Relaxed structures: SnMgO2

In SnMgO2, every O atom was replaced by S or Se. Each began in the structure of SnMgO2, and the atoms and the lattice relaxed within its symmetry.

SnMgSe2 (P4mm), unstable to distortion according to a learned potential, relaxed in rev-vdW-DF2 (VASP):
{"group": "P4mm", "cell": {"a": 5.154, "c": 4.107}, "sites": [["Mg", "1a", 0, 0, 0.151], ["Se", "2c", 0, 0.5, 0.0643], ["Sn", "1b", 0.5, 0.5, 0.7204]]}
